Relaxed structures: WSeS

The amount of V in WSeS was varied, by putting it in place of one W atom (next to 3 S and 3 Se) in cells of 36 and 12 atoms. In each cell the atoms and the lattice relaxed.

V substituting for W (next to 3 S and 3 Se) in WSeS (P-6m2), 8.33% V, spin-polarized, relaxed in PBE+D3(BJ) (VASP):
{"group": "P31m", "cell": {"a": 5.573, "c": 24.753}, "sites": [["S", "1a", 0, 0, 0.3138], ["S", "1a", 0, 0, 0.439], ["S", "2b", "1/3", "2/3", 0.3138], ["S", "2b", "1/3", "2/3", 0.4391], ["S", "3c", 0, 0.3262, 0.5547], ["S", "3c", 0, 0.3333, 0.1968], ["Se", "1a", 0, 0, 0.8049], ["Se", "1a", 0, 0, 0.943], ["Se", "2b", "1/3", "2/3", 0.8047], ["Se", "2b", "1/3", "2/3", 0.943], ["Se", "3c", 0, 0.3267, 0.6829], ["Se", "3c", 0, 0.3333, 0.0652], ["V", "1a", 0, 0, 0.615], ["W", "1a", 0, 0, 0.1347], ["W", "2b", "1/3", "2/3", 0.1347], ["W", "2b", "1/3", "2/3", 0.6146], ["W", "3c", 0, 0.3334, 0.3764], ["W", "3c", 0, 0.3335, 0.8739]]}

V substituting for W (next to 3 S and 3 Se) in WSeS (P-6m2), 25% V, spin-polarized, relaxed in PBE+D3(BJ) (VASP):
12
Lattice="-1.6071 2.7836 0 -1.6071 -2.7836 0 0 0 24.714" pbc="T T T"
Se -1.607 -0.928 1.416
W -1.607 0.928 3.127
Se -1.607 -0.928 4.841
Se -1.607 0.928 7.884
V -1.607 -0.928 9.542
S -1.607 0.928 10.958
S -1.607 -0.928 13.84
W -1.607 0.928 15.392
S -1.607 -0.928 16.945
S -1.607 0.928 19.846
W -1.607 -0.928 21.385
Se -1.607 0.928 23.107
